Relaxed structures: In2PN

One point defect at a time was put into In2PN: N vacancy; P vacancy; In vacancy. The perfect cell has 32 atoms. Its lattice was held, and the atoms relaxed.

A neutral N vacancy in In2PN (P-4m2), 32-atom cell, relaxed in PBE:
{"group": "I-42m", "cell": {"a": 11.019, "c": 10.981}, "sites": [["In", "8i", 0.1216, 0.1216, 0.892], ["In", "8i", 0.1337, 0.1337, 0.403], ["In", "16j", 0.1221, 0.373, 0.105], ["N", "2a", 0, 0, 0], ["N", "4c", 0, 0.5, 0], ["N", "8i", 0.2429, 0.2429, 0.0022], ["P", "16j", 0.0003, 0.2488, 0.2556]]}

A neutral P vacancy in In2PN (P-4m2), 32-atom cell, spin-polarized, relaxed in PBE:
{"group": "I-42m", "cell": {"a": 11.019, "c": 10.981}, "sites": [["In", "8i", 0.1017, 0.1017, 0.8467], ["In", "8i", 0.1332, 0.1332, 0.3637], ["In", "16j", 0.1248, 0.3727, 0.1461], ["N", "16j", 0.003, 0.2496, 0.2558], ["P", "2b", 0, 0, 0.5], ["P", "4c", 0, 0.5, 0], ["P", "8i", 0.2317, 0.2317, 0.9968]]}

A neutral In vacancy in In2PN (P-4m2), 32-atom cell, spin-polarized, relaxed in PBE:
{"group": "Fmm2", "cell": {"a": 15.583, "b": 15.583, "c": 10.981}, "sites": [["In", "4a", 0, 0, 0.0089], ["In", "8b", 0.25, 0.25, 0.0243], ["In", "8c", 0, 0.238, 0.5248], ["In", "8d", 0.2478, 0, 0.016], ["In", "16e", 0.1187, 0.1196, 0.2273], ["In", "16e", 0.1279, 0.1217, 0.7278], ["N", "8d", 0.1221, 0, 0.1136], ["N", "8d", 0.1452, 0, 0.6373], ["N", "16e", 0.1229, 0.25, 0.6271], ["P", "8c", 0, 0.0745, 0.3851], ["P", "8c", 0, 0.1353, 0.8716], ["P", "16e", 0.2453, 0.1276, 0.3741]]}
